Relaxed structures: HfZrTi2N4

One point defect at a time was put into HfZrTi2N4: N vacancy (next to 3 Ti and 3 Zr); Zr-on-Ti antisite; H interstitial. The perfect cell has 32 atoms. Its lattice was held, and the atoms relaxed.

A neutral N vacancy (next to 3 Ti and 3 Zr) in HfZrTi2N4 (R-3m), 32-atom cell, relaxed in r2SCAN:
{"group": "R3m", "cell": {"a": 6.25, "c": 30.359}, "sites": [["Hf", "3a", 0, 0, 0.5005], ["Hf", "9b", 0.1669, 0.3338, 0.8338], ["N", "3a", 0, 0, 0.1239], ["N", "3a", 0, 0, 0.3785], ["N", "3a", 0, 0, 0.8761], ["N", "9b", 0.0007, 0.5004, 0.124], ["N", "9b", 0.1668, 0.3335, 0.9552], ["N", "9b", 0.1677, 0.3354, 0.7118], ["N", "9b", 0.1677, 0.3354, 0.2098], ["Ti", "3a", 0, 0, 0.25], ["Ti", "3a", 0, 0, 0.7498], ["Ti", "9b", 0.0026, 0.5013, 0.7493], ["Ti", "9b", 0.1746, 0.3493, 0.5817], ["Zr", "3a", 0, 0, 0.9999], ["Zr", "9b", 0.0036, 0.5018, 0.0009]]}

A neutral N vacancy (next to 3 Ti and 3 Zr) in HfZrTi2N4 (R-3m), 32-atom cell, relaxed in PBEsol:
{"group": "R3m", "cell": {"a": 6.203, "c": 30.183}, "sites": [["Hf", "3a", 0, 0, 0.4995], ["Hf", "9b", 0.0005, 0.5003, 0.4996], ["N", "3a", 0, 0, 0.1236], ["N", "3a", 0, 0, 0.6216], ["N", "3a", 0, 0, 0.8765], ["N", "9b", 0.0001, 0.5001, 0.3782], ["N", "9b", 0.0011, 0.5006, 0.6216], ["N", "9b", 0.0024, 0.5012, 0.123], ["N", "9b", 0.167, 0.334, 0.2098], ["Ti", "3a", 0, 0, 0.25], ["Ti", "3a", 0, 0, 0.75], ["Ti", "9b", 0.0167, 0.5083, 0.7517], ["Ti", "9b", 0.1677, 0.3355, 0.5839], ["Zr", "3a", 0, 0, 0.0001], ["Zr", "9b", 0.169, 0.338, 0.3323]]}

A neutral Zr-on-Ti antisite in HfZrTi2N4 (R-3m), 32-atom cell, relaxed in r2SCAN:
{"group": "R3m", "cell": {"a": 6.25, "c": 30.359}, "sites": [["Hf", "3a", 0, 0, 0.5006], ["Hf", "9b", 0.1677, 0.3353, 0.8344], ["N", "3a", 0, 0, 0.1243], ["N", "3a", 0, 0, 0.3779], ["N", "3a", 0, 0, 0.6216], ["N", "3a", 0, 0, 0.8763], ["N", "9b", 0.0002, 0.5001, 0.6214], ["N", "9b", 0.0004, 0.5002, 0.8765], ["N", "9b", 0.0063, 0.5032, 0.1253], ["N", "9b", 0.1705, 0.341, 0.71], ["Ti", "3a", 0, 0, 0.2502], ["Ti", "9b", 0.0004, 0.5002, 0.2501], ["Ti", "9b", 0.1667, 0.3335, 0.0833], ["Zr", "3a", 0, 0, 0.7501], ["Zr", "3a", 0, 0, 0.9993], ["Zr", "9b", 0.0021, 0.501, 0.999]]}

A neutral Zr-on-Ti antisite in HfZrTi2N4 (R-3m), 32-atom cell, relaxed in PBEsol:
{"group": "R3m", "cell": {"a": 6.203, "c": 30.183}, "sites": [["Hf", "3a", 0, 0, 0.4992], ["Hf", "9b", 0.0017, 0.5009, 0.4991], ["N", "3a", 0, 0, 0.1232], ["N", "3a", 0, 0, 0.3785], ["N", "3a", 0, 0, 0.622], ["N", "3a", 0, 0, 0.8761], ["N", "9b", 0.0003, 0.5001, 0.3787], ["N", "9b", 0.0085, 0.5042, 0.6232], ["N", "9b", 0.167, 0.3339, 0.4564], ["N", "9b", 0.1703, 0.3406, 0.2084], ["Ti", "3a", 0, 0, 0.7499], ["Ti", "9b", 0.0001, 0.5, 0.25], ["Ti", "9b", 0.1668, 0.3335, 0.0833], ["Zr", "3a", 0, 0, 0.0009], ["Zr", "3a", 0, 0, 0.2499], ["Zr", "9b", 0.1675, 0.3351, 0.3342]]}

A neutral H interstitial in HfZrTi2N4 (R-3m), 32-atom cell, relaxed in r2SCAN:
{"group": "R3m", "cell": {"a": 6.25, "c": 30.359}, "sites": [["H", "3a", 0, 0, 0.6834], ["Hf", "3a", 0, 0, 0.4948], ["Hf", "9b", 0.0015, 0.5008, 0.4942], ["N", "3a", 0, 0, 0.119], ["N", "3a", 0, 0, 0.3718], ["N", "3a", 0, 0, 0.6123], ["N", "3a", 0, 0, 0.8705], ["N", "9b", 0.0001, 0.5001, 0.1182], ["N", "9b", 0.0017, 0.5009, 0.87], ["N", "9b", 0.1679, 0.3359, 0.9498], ["N", "9b", 0.1763, 0.3525, 0.7072], ["Ti", "3a", 0, 0, 0.2441], ["Ti", "3a", 0, 0, 0.7433], ["Ti", "9b", 0.0012, 0.5006, 0.7447], ["Ti", "9b", 0.1676, 0.3353, 0.5772], ["Zr", "3a", 0, 0, 0.9938], ["Zr", "9b", 0.1686, 0.3371, 0.3276]]}

A neutral H interstitial in HfZrTi2N4 (R-3m), 32-atom cell, relaxed in PBEsol:
{"group": "R3m", "cell": {"a": 6.203, "c": 30.183}, "sites": [["H", "3a", 0, 0, 0.8162], ["Hf", "3a", 0, 0, 0.0053], ["Hf", "9b", 0.1673, 0.3347, 0.339], ["N", "3a", 0, 0, 0.1279], ["N", "3a", 0, 0, 0.3815], ["N", "3a", 0, 0, 0.6292], ["N", "3a", 0, 0, 0.8873], ["N", "9b", 0.0001, 0.5001, 0.3823], ["N", "9b", 0.002, 0.501, 0.8838], ["N", "9b", 0.0174, 0.5087, 0.1262], ["N", "9b", 0.1674, 0.3347, 0.9628], ["Ti", "3a", 0, 0, 0.256], ["Ti", "3a", 0, 0, 0.7564], ["Ti", "9b", 0.0017, 0.5009, 0.2562], ["Ti", "9b", 0.1672, 0.3343, 0.0886], ["Zr", "3a", 0, 0, 0.5061], ["Zr", "9b", 0.0024, 0.5012, 0.5058]]}
